Relaxed structures: Y2TeS

The crystal structure of Y2TeS was changed from P63/mmc to R-3m or R3m. The composition was held, and the atoms and the lattice relaxed within each structure's symmetry.

Y2TeS (P63/mmc), relaxed in PBEsol (our DFT code):
{"group": "P6_3/mmc", "cell": {"a": 3.984, "c": 13.906}, "sites": [["S", "2a", 0, 0, 0], ["Te", "2c", "1/3", "2/3", 0.25], ["Y", "4f", "1/3", "2/3", 0.603]]}

Y2TeS (P63/mmc), relaxed in LDA (GPAW):
{"group": "P6_3/mmc", "cell": {"a": 3.945, "c": 13.764}, "sites": [["S", "2a", 0, 0, 0], ["Te", "2c", "1/3", "2/3", 0.25], ["Y", "4f", "1/3", "2/3", 0.6032]]}

Y2TeS (P63/mmc), relaxed in BEEF-vdW (VASP):
{"group": "P6_3/mmc", "cell": {"a": 4.064, "c": 14.035}, "sites": [["S", "2a", 0, 0, 0], ["Te", "2c", "1/3", "2/3", 0.25], ["Y", "4f", "1/3", "2/3", 0.6023]]}

Y2TeS (P63/mmc), relaxed in HSE06 (our DFT code):
{"group": "P6_3/mmc", "cell": {"a": 4.033, "c": 13.957}, "sites": [["S", "2a", 0, 0, 0], ["Te", "2c", "1/3", "2/3", 0.25], ["Y", "4f", "1/3", "2/3", 0.6024]]}

Y2TeS (P63/mmc), relaxed in HSE03 (our DFT code):
{"group": "P6_3/mmc", "cell": {"a": 4.034, "c": 13.974}, "sites": [["S", "2a", 0, 0, 0], ["Te", "2c", "1/3", "2/3", 0.25], ["Y", "4f", "1/3", "2/3", 0.6026]]}

Y2TeS (R-3m), relaxed in HSE06 (our DFT code):
{"group": "R-3m", "cell": {"a": 4.066, "c": 20.748}, "sites": [["S", "3b", 0, 0, 0.5], ["Te", "3a", 0, 0, 0], ["Y", "6c", 0, 0, 0.2338]]}

Y2TeS (R-3m), relaxed in LDA (CP2K):
{"group": "R-3m", "cell": {"a": 3.995, "c": 20.312}, "sites": [["S", "3b", 0, 0, 0.5], ["Te", "3a", 0, 0, 0], ["Y", "6c", 0, 0, 0.2342]]}

Y2TeS (R3m), relaxed in r2SCAN (our DFT code):
{"group": "R3m", "cell": {"a": 4.03, "c": 21.334}, "sites": [["S", "3a", 0, 0, 0.3997], ["Te", "3a", 0, 0, 0.5702], ["Y", "3a", 0, 0, 0.0003], ["Y", "3a", 0, 0, 0.8052]]}

Y2TeS (R3m), relaxed in LDA (GPAW):
{"group": "R3m", "cell": {"a": 3.922, "c": 20.931}, "sites": [["S", "3a", 0, 0, 0.4007], ["Te", "3a", 0, 0, 0.5697], ["Y", "3a", 0, 0, 0.8051], ["Y", "3a", 0, 0, 0.9999]]}

Y2TeS (R3m), relaxed in BEEF-vdW (VASP):
{"group": "R3m", "cell": {"a": 4.033, "c": 21.445}, "sites": [["S", "3a", 0, 0, 0.3999], ["Te", "3a", 0, 0, 0.5701], ["Y", "3a", 0, 0, 0.0002], ["Y", "3a", 0, 0, 0.8052]]}

Y2TeS (R3m), relaxed in HSE06 (our DFT code):
{"group": "R3m", "cell": {"a": 4.011, "c": 21.238}, "sites": [["S", "3a", 0, 0, 0.3998], ["Te", "3a", 0, 0, 0.57], ["Y", "3a", 0, 0, 0.0004], ["Y", "3a", 0, 0, 0.8051]]}

Y2TeS (R3m), relaxed in HSE03 (our DFT code):
{"group": "R3m", "cell": {"a": 4.012, "c": 21.27}, "sites": [["S", "3a", 0, 0, 0.6001], ["Te", "3a", 0, 0, 0.43], ["Y", "3a", 0, 0, 0.1949], ["Y", "3a", 0, 0, 0.9997]]}
